Monoclinic Rb4Au2LiAgO4 from first principles

Rb4Au2LiAgO4 was derived from Cs2AuCuO2 (C2/m; itself made from CsCuO by substitution) by replacing Cs by Rb, then replacing Cu by Ag, then replacing 50% of the Ag by Li in an ordered pattern.

VASP relaxed the cell in PBEsol, with PBE PAW potentials (Li_sv, O, Rb_sv, Ag, Au), a 520 eV cutoff, Gaussian smearing of 0.02 eV. That geometry also served for the hybrid HSE06 (our DFT code). A copy was also relaxed with the machine-learned potential MACE-MPA-0 and r2SCAN (our DFT code).

Computing times, on virtual CPUs of a shared Intel Xeon (Granite Rapids) server
Method | k-points | One run
PBEsol (VASP) | 3×3×2 | not given
r2SCAN (our DFT code) | 3×3×2 | 62 s on 2 CPUs
HSE06 (our DFT code) | 2×2×1 | 5 min on 2 CPUs
MACE-MPA-0 | n/a | under 1 s on 1 CPU
One run is the wall time to compute the 24-atom cell from scratch, at fixed geometry with those k-points, plus any analysis of its bands, orbitals and charges, which differs between methods.

In r2SCAN, the conduction edge lies off the points of symmetry and was only roughly located, which at times puts the electron mass 10% or more off.

Property | Method and value
Band gap (eV) | PBEsol gives 1.87, HSE06 gives 3.05, r2SCAN gives 2.11
Formation energy (eV/atom) | PBEsol gives −0.977, MACE-MPA-0 gives −1.049, r2SCAN gives −1.047
Volume per atom (Å³) | PBEsol gives 25.97, MACE-MPA-0 gives 27.10, r2SCAN gives 26.24
Bulk modulus (GPa) | MACE-MPA-0 gives 20
Harmonic-mean electron mass (m_e) | r2SCAN gives 1.138
Harmonic-mean hole mass (m_e) | PBEsol gives 3.80, r2SCAN gives 3.99
Shear modulus (GPa) | MACE-MPA-0 gives 7

In PBEsol the gap is nearly direct in this ordered cell; the valence edge is mainly O p and Au d.

At 0 K, PBEsol in our DFT code finds no imaginary vibration at the zone centre.

Monoclinic, C2/c (No. 15), with a = 10.852 Å, b = 10.701 Å, c = 10.839 Å, β = 97.9°
O 8f (0.1105, 0.3750, 0.1123), 8f (0.0925, 0.1247, 0.6227)
Ag 4e (0, 0.3747, 1/4)
Li 4e (0, 0.1231, 3/4)
Rb 8f (0.1241, 0.6284, 0.0510), 8f (0.1256, 0.1219, 0.0459)
Au 8f (0.2598, 0.3752, 0.2461)

Rb has 3 O at 2.78 to 2.89 Å.